Relaxed structures: Ti3Nb2Ru5

In Ti3Nb2Ru5, one Nb atom in 6 was replaced by Zr or Hf. All runs used one cell of 30 atoms, in which the atoms and the lattice relaxed.

Ti3Nb2Ru5 (P-1), relaxed in r2SCAN:
{"group": "P-1", "cell": {"a": 3.085, "b": 6.932, "c": 6.987, "alpha": 90.62, "beta": 90.03, "gamma": 90.02}, "sites": [["Nb", "2i", 0, 0.805, 0.901], ["Ru", "1e", 0.5, 0.5, 0], ["Ru", "2i", 0.4998, 0.1078, 0.787], ["Ru", "2i", 0.5, 0.6988, 0.5971], ["Ti", "1b", 0, 0, 0.5], ["Ti", "2i", 0, 0.5955, 0.3015]]}

Ti3Nb2Ru5 (P-1), relaxed in PBEsol:
{"group": "P-1", "cell": {"a": 3.059, "b": 6.887, "c": 6.958, "alpha": 90.84, "beta": 90.01, "gamma": 90.02}, "sites": [["Nb", "2i", 0.0001, 0.8066, 0.9019], ["Ru", "1e", 0.5, 0.5, 0], ["Ru", "2i", 0.4999, 0.1095, 0.7845], ["Ru", "2i", 0.5, 0.3011, 0.4026], ["Ti", "1b", 0, 0, 0.5], ["Ti", "2i", 0.0001, 0.4061, 0.6988]]}

Ti3Nb2Ru5 (started in P-1), relaxed in HSE06:
{"group": "P2/m", "cell": {"a": 6.907, "b": 3.081, "c": 6.931, "beta": 90.26}, "sites": [["Nb", "2m", 0.1967, 0, 0.1], ["Ru", "1e", 0.5, 0.5, 0], ["Ru", "2n", 0.1056, 0.5, 0.7906], ["Ru", "2n", 0.3014, 0.5, 0.4038], ["Ti", "1c", 0, 0, 0.5], ["Ti", "2m", 0.4027, 0, 0.6988]]}

Zr substituting for Nb in Ti3Nb2Ru5 (P-1), 1 in 6, relaxed in r2SCAN:
30
Lattice="6.9511 -3.0987 0.0316 0.0306 3.0965 6.9958 0.0039 -9.2873 -0.001" pbc="T T T"
Ru 3.493 -10.82 0.017
Ru 3.489 -7.739 0.028
Ru 3.496 -4.664 0.028
Nb 5.607 -9.335 0.712
Nb 5.542 -6.19 0.743
Nb 5.605 -3.055 0.711
Ru 0.769 -7.746 1.533
Ru 0.726 -4.647 1.469
Ru 0.726 -1.542 1.471
Ti 2.827 -9.291 2.122
Ti 2.794 -6.194 2.139
Ti 2.826 -3.093 2.134
Ru 4.867 -7.739 2.819
Ru 4.873 -4.644 2.843
Ru 4.878 -1.554 2.857
Ti 0.023 -6.19 3.492
Ti 0.019 -3.091 3.492
Ti 6.961 -3.104 3.521
Ru 2.132 -7.723 4.181
Ru 2.115 -4.638 4.166
Ru 2.118 -1.569 4.164
Ti 4.163 -6.188 4.906
Ti 4.163 -3.097 4.911
Ti 4.2 -0.003 4.888
Ru 6.213 -7.735 5.484
Ru 6.226 -4.651 5.565
Ru 6.233 -1.546 5.571
Nb 1.379 -6.126 6.311
Nb 1.375 -3.16 6.315
Zr 1.427 -0.004 6.292

Zr substituting for Nb in Ti3Nb2Ru5 (P-1), 1 in 6, relaxed in PBEsol:
30
Lattice="6.9012 -3.0713 0.047 0.0461 3.0694 6.9642 0.0011 -9.2114 0.0014" pbc="T T T"
Ru 3.463 -7.675 0.042
Ru 3.47 -4.625 0.037
Nb 5.583 -9.272 0.714
Nb 5.583 -3.014 0.712
Nb 5.506 -6.137 0.751
Ru 0.73 -4.608 1.471
Ru 0.731 -1.529 1.474
Ru 0.785 -7.684 1.561
Ti 2.823 -9.217 2.121
Ti 2.785 -6.141 2.138
Ti 2.821 -3.066 2.124
Ru 4.834 -7.674 2.811
Ru 4.844 -4.603 2.842
Ru 4.855 -1.543 2.86
Ti 0.028 -6.14 3.479
Ti 0.026 -3.064 3.473
Ti 6.919 -3.08 3.527
Ru 2.103 -4.599 4.15
Ru 2.125 -7.661 4.177
Ru 2.11 -1.558 4.15
Ti 4.128 -6.135 4.896
Ti 4.131 -3.073 4.904
Ti 4.172 -0.005 4.876
Ru 6.159 -7.671 5.444
Ru 6.184 -4.613 5.546
Ru 6.195 -1.535 5.555
Nb 1.364 -6.065 6.297
Nb 1.361 -3.148 6.299
Zr 1.427 -0.006 6.269
Ru 3.51 -7.661 6.987

Zr substituting for Nb in Ti3Nb2Ru5 (P-1), 1 in 6, relaxed in HSE06:
30
Lattice="6.929 -3.0955 0.0062 0.0058 3.0945 6.9352 0.0034 -9.2789 -0.002" pbc="T T T"
Ru 3.48 -10.811 0.009
Ru 3.483 -7.729 0.01
Ru 3.481 -4.661 0.013
Nb 5.561 -9.312 0.702
Nb 5.522 -6.172 0.719
Nb 5.567 -3.078 0.694
Ru 0.706 -4.641 1.442
Ru 0.711 -1.546 1.443
Ru 0.728 -7.733 1.455
Ti 2.787 -9.279 2.088
Ti 2.765 -6.192 2.105
Ti 2.798 -3.09 2.109
Ru 4.846 -7.728 2.792
Ru 4.844 -4.644 2.807
Ru 4.842 -1.55 2.81
Ti 6.922 -3.093 3.449
Ti 0.01 -6.184 3.464
Ti 0.008 -3.094 3.476
Ru 2.107 -7.718 4.12
Ru 2.102 -4.635 4.124
Ru 2.099 -1.565 4.118
Ti 4.148 -3.093 4.846
Ti 4.184 0.001 4.836
Ti 4.149 -6.185 4.853
Ru 6.204 -7.728 5.478
Ru 6.197 -4.646 5.512
Ru 6.202 -1.547 5.504
Nb 1.374 -6.136 6.236
Nb 1.374 -3.141 6.243
Zr 1.402 -0.003 6.225

Hf substituting for Nb in Ti3Nb2Ru5 (P-1), 1 in 6, relaxed in r2SCAN:
30
Lattice="6.9482 -3.1 0.0257 0.0252 3.0987 6.9834 0.0036 -9.2921 -0.0019" pbc="T T T"
Ru 3.487 -10.83 0.012
Ru 3.485 -7.742 0.021
Ru 3.489 -4.662 0.021
Nb 5.596 -9.331 0.711
Nb 5.546 -6.193 0.734
Nb 5.596 -3.065 0.711
Ru 0.759 -7.749 1.512
Ru 0.726 -4.646 1.459
Ru 0.726 -1.546 1.46
Ti 2.821 -9.294 2.114
Ti 2.793 -6.197 2.13
Ti 2.818 -3.096 2.122
Ru 4.863 -7.742 2.815
Ru 4.868 -4.646 2.835
Ru 4.871 -1.554 2.847
Ti 0.018 -6.193 3.486
Ti 0.016 -3.095 3.488
Ti 6.959 -3.103 3.512
Ru 2.124 -7.731 4.172
Ru 2.111 -4.641 4.159
Ru 2.112 -1.565 4.159
Ti 4.162 -6.191 4.894
Ti 4.161 -3.099 4.894
Ti 4.189 -0.002 4.881
Ru 6.214 -7.74 5.489
Ru 6.226 -4.65 5.554
Ru 6.232 -1.549 5.559
Nb 1.381 -6.144 6.293
Nb 1.376 -3.146 6.298
Hf 1.419 -0.003 6.278

Hf substituting for Nb in Ti3Nb2Ru5 (P-1), 1 in 6, relaxed in PBEsol:
30
Lattice="6.9004 -3.0747 0.0384 0.0376 3.0729 6.9504 0.0026 -9.2185 -0.0001" pbc="T T T"
Ru 3.463 -7.681 0.032
Ru 3.466 -4.626 0.028
Nb 5.574 -9.272 0.711
Nb 5.512 -6.144 0.74
Nb 5.573 -3.025 0.711
Ru 0.776 -7.688 1.539
Ru 0.728 -4.609 1.46
Ru 0.728 -1.533 1.463
Ti 2.816 -9.223 2.111
Ti 2.783 -6.146 2.127
Ti 2.812 -3.07 2.112
Ru 4.832 -7.681 2.805
Ru 4.841 -4.608 2.83
Ru 4.847 -1.543 2.847
Ti 0.023 -6.145 3.472
Ti 0.022 -3.069 3.469
Ti 6.918 -3.08 3.513
Ru 2.1 -4.603 4.14
Ru 2.104 -1.556 4.143
Ru 2.118 -7.669 4.164
Ti 4.129 -6.14 4.88
Ti 4.13 -3.076 4.884
Ti 4.161 -0.004 4.866
Ru 6.161 -7.678 5.443
Ru 6.186 -4.614 5.532
Ru 6.193 -1.538 5.54
Nb 1.366 -6.084 6.276
Nb 1.363 -3.134 6.279
Hf 1.418 -0.005 6.253
Ru 3.497 -7.669 6.968

Hf substituting for Nb in Ti3Nb2Ru5 (P-1), 1 in 6, relaxed in HSE06:
30
Lattice="6.9272 -3.0954 0.0055 0.0052 3.0946 6.9302 0.0028 -9.28 -0.0017" pbc="T T T"
Ru 3.475 -10.815 0.006
Ru 3.481 -7.73 0.01
Ru 3.478 -4.658 0.011
Nb 5.559 -9.312 0.703
Nb 5.524 -6.175 0.718
Nb 5.565 -3.075 0.696
Ru 0.706 -4.639 1.435
Ru 0.711 -1.547 1.436
Ru 0.728 -7.735 1.452
Ti 2.788 -9.28 2.085
Ti 2.765 -6.192 2.102
Ti 2.795 -3.091 2.101
Ru 4.844 -7.729 2.791
Ru 4.844 -4.644 2.805
Ru 4.841 -1.55 2.81
Ti 0.007 -6.185 3.461
Ti 0.007 -3.095 3.475
Ti 6.923 -3.092 3.451
Ru 2.103 -7.721 4.12
Ru 2.098 -4.636 4.119
Ru 2.096 -1.563 4.116
Ti 4.148 -6.185 4.85
Ti 4.145 -3.095 4.841
Ti 4.176 0.002 4.835
Ru 6.2 -7.73 5.478
Ru 6.2 -4.643 5.51
Ru 6.204 -1.549 5.505
Nb 1.374 -6.141 6.23
Nb 1.374 -3.137 6.238
Hf 1.401 -0.003 6.219
